Tetragonal MoMnAl from first principles

MoMnAl was built from MoCrAl (I4mm; itself made from Cr2Al by substitution) by replacing Cr by Mn.

We optimised the atoms and lattice with plane-wave PBEsol in GPAW, keeping the symmetry. For comparison we relaxed it with the machine-learned potential PET-OMat-S, LAK (VASP) and optB88-vdW (VASP).

Computing times, on virtual CPUs of a shared server
Method | k-points | One run
PBEsol (GPAW) | 12×12×12 | 96 s on 2 CPUs
optB88-vdW (VASP) | 12×12×12 | not given
LAK (VASP) | 12×12×12 | not given
PET-OMat-S | n/a | under 1 s on 1 CPU
One run is the wall time to compute the 3-atom cell from scratch, at fixed geometry with those k-points, plus any analysis of its bands, orbitals and charges, which differs between methods.

The density of states is a broadened average over interpolated bands, and can be 20% or more from the value at the Fermi level itself. The properties listed below are for a state with no moment on Mn. The formation energy's elemental references include antiferromagnetic fcc Mn. The Fermi velocity is from interpolated bands, which at times puts it 10 to 20% too low.

The crystal is tetragonal (I4mm). Its primitive cell in extended XYZ format, in Å:
3
Lattice="0 -2.9478 0 -2.9478 0 0 1.4739 -1.4739 -4.5712" pbc="T T T"
Al -1.474 -1.474 -4.489
Mn 0 -2.948 -2.993
Mo -1.474 -1.474 -1.66

At 0 K, PET-OMat-S finds no imaginary vibration in a supercell of 24 atoms.

Property | PBEsol | PET-OMat-S | LAK | optB88-vdW
Formation energy (eV/atom) | −0.224 | −0.224 | 0.087 | −0.232
Volume per atom (Å³) | 13.24 | 13.57 | 13.80 | 13.55
Bulk modulus (GPa) | n/a | 193 | n/a | n/a
Density of states at E_F (states/eV per atom) | 0.46 | n/a | 0.48 | 0.49
Mean Fermi velocity (10⁵ m/s) | 3.4 | n/a | 3.5 | 3.3

It has no band gap in PBEsol, and the states at the Fermi level are mainly Mn d and Mo d.